Relaxed structures: Mg4AgGa5

Films of Mg4AgGa5 with (101) faces were cut to different thicknesses. Each has the bulk's composition, and bare surfaces. Indices refer to the conventional cell of the ordered crystal (P4/mmm). On the tetragonal axes of the simpler crystal in which Mg and Ag aren't told apart, (101) is of the type {501}. The in-plane lattice was held at the bulk's, and all atoms relaxed.

The (101) surface of Mg4AgGa5 (P4/mmm), 6.0 Å film, relaxed in r2SCAN:
20
Lattice="20.1155 0 0 0 3.0123 0 0 0 18.4131" pbc="T T F"
Mg 16.246 0 6.469
Ga 0.924 1.506 6.89
Mg 3.195 0 7.528
Ag 18.938 0 7.494
Mg 7.857 0 7.748
Ga 5.515 1.506 7.864
Mg 12.442 0 7.965
Ga 10.139 1.506 8.042
Ga 14.711 1.506 8.266
Ga 17.242 1.506 8.893
Ga 1.499 1.506 9.52
Ga 4.029 1.506 10.147
Mg 6.299 0 10.448
Ga 8.601 1.506 10.372
Ga 13.225 1.506 10.549
Mg 10.883 0 10.666
Mg 15.546 0 10.885
Ag 19.918 0 10.919
Ga 17.817 1.506 11.523
Mg 2.495 0 11.944

The (101) surface of Mg4AgGa5 (P4/mmm), 6.0 Å film, relaxed in PBEsol:
20
Lattice="19.9894 0 0 0 3.0175 0 0 0 18.4131" pbc="T T F"
Ga 0.862 1.509 6.474
Mg 16.352 0 6.792
Mg 3.129 0 7.281
Mg 7.855 0 7.678
Ag 18.992 0 7.695
Ga 5.475 1.509 7.681
Mg 12.478 0 8.135
Ga 10.145 1.509 8.107
Ga 14.781 1.509 8.548
Ga 1.258 1.509 9.168
Ga 17.365 1.509 9.245
Ga 3.842 1.509 9.865
Mg 6.145 0 10.278
Ga 8.478 1.509 10.306
Mg 10.768 0 10.735
Ag 19.62 0 10.719
Ga 13.148 1.509 10.732
Mg 15.494 0 11.132
Mg 2.271 0 11.621
Ga 17.76 1.509 11.939

The (101) surface of Mg4AgGa5 (P4/mmm), 8.9 Å film, relaxed in r2SCAN:
30
Lattice="20.1155 0 0 0 3.0123 0 0 0 21.396" pbc="T T F"
Mg 11.618 0 6.652
Ga 0.888 1.506 6.979
Ga 5.451 1.506 6.956
Mg 15.956 0 7.128
Ag 18.906 0 7.702
Mg 3.193 0 7.782
Ga 13.666 1.506 7.875
Ga 9.768 1.506 8.128
Mg 7.388 0 8.427
Ga 17.262 1.506 9.212
Ga 1.312 1.506 9.608
Ga 5.129 1.506 9.61
Mg 11.701 0 9.783
Mg 14.934 0 10.144
Ag 19.199 0 10.698
Ga 9.141 1.506 10.698
Mg 3.348 0 11.253
Mg 6.581 0 11.613
Ga 13.153 1.506 11.786
Ga 16.97 1.506 11.788
Ga 1.02 1.506 12.184
Mg 10.894 0 12.969
Ga 8.514 1.506 13.268
Ga 4.616 1.506 13.521
Mg 15.089 0 13.614
Ag 19.492 0 13.694
Mg 2.326 0 14.268
Ga 12.831 1.506 14.44
Ga 17.395 1.506 14.417
Mg 6.664 0 14.744

The (101) surface of Mg4AgGa5 (P4/mmm), 11.9 Å film, relaxed in r2SCAN:
40
Lattice="20.1155 0 0 0 3.0123 0 0 0 24.3789" pbc="T T F"
Mg 11.889 0 6.424
Ga 0.408 1.506 6.865
Mg 2.68 0 7.37
Ga 9.724 1.506 7.535
Mg 15.89 0 7.554
Ag 18.606 0 7.903
Mg 7.353 0 7.972
Ga 4.91 1.506 7.997
Ga 13.627 1.506 8.176
Mg 11.477 0 9.439
Ga 1.267 1.506 9.448
Ga 17.24 1.506 9.739
Ga 8.933 1.506 10.118
Ga 6.104 1.506 10.249
Mg 14.839 0 10.489
Mg 3.528 0 10.601
Ag 19.346 0 10.792
Ga 12.733 1.506 11.636
Ga 1.266 1.506 12.039
Mg 7.474 0 12.159
Mg 10.35 0 12.22
Ga 16.558 1.506 12.34
Ga 5.091 1.506 12.743
Ag 18.593 0 13.587
Mg 14.296 0 13.778
Mg 2.985 0 13.89
Ga 11.72 1.506 14.13
Ga 8.891 1.506 14.261
Ga 0.584 1.506 14.639
Mg 6.347 0 14.94
Ga 16.557 1.506 14.931
Ga 4.197 1.506 16.203
Mg 10.471 0 16.407
Ga 12.913 1.506 16.382
Ag 19.333 0 16.476
Mg 1.933 0 16.825
Ga 8.099 1.506 16.844
Mg 15.144 0 17.009
Ga 17.416 1.506 17.514
Mg 5.934 0 17.955

The (101) surface of Mg4AgGa5 (P4/mmm), 11.9 Å film, relaxed in PBEsol:
40
Lattice="19.9894 0 0 0 3.0175 0 0 0 24.3789" pbc="T T F"
Mg 11.894 0 6.433
Ga 0.347 1.509 6.652
Mg 2.588 0 7.344
Mg 15.856 0 7.508
Ga 9.698 1.509 7.532
Mg 7.305 0 7.975
Ag 18.591 0 7.973
Ga 4.84 1.509 7.991
Ga 13.597 1.509 8.241
Ga 1.028 1.509 9.346
Mg 11.417 0 9.45
Ga 17.138 1.509 9.695
Ga 8.882 1.509 10.114
Ga 6.009 1.509 10.251
Mg 14.811 0 10.52
Mg 3.379 0 10.552
Ag 19.144 0 10.834
Ga 12.707 1.509 11.655
Ga 1.147 1.509 12.02
Mg 7.411 0 12.149
Mg 10.301 0 12.23
Ga 16.565 1.509 12.359
Ga 5.005 1.509 12.724
Ag 18.557 0 13.545
Mg 14.333 0 13.827
Mg 2.901 0 13.859
Ga 11.703 1.509 14.128
Ga 8.83 1.509 14.265
Ga 0.574 1.509 14.684
Mg 6.295 0 14.929
Ga 16.684 1.509 15.033
Ga 4.115 1.509 16.138
Mg 10.407 0 16.404
Ag 19.11 0 16.406
Ga 12.872 1.509 16.387
Ga 8.014 1.509 16.847
Mg 1.856 0 16.871
Mg 15.124 0 17.035
Ga 17.365 1.509 17.727
Mg 5.818 0 17.946
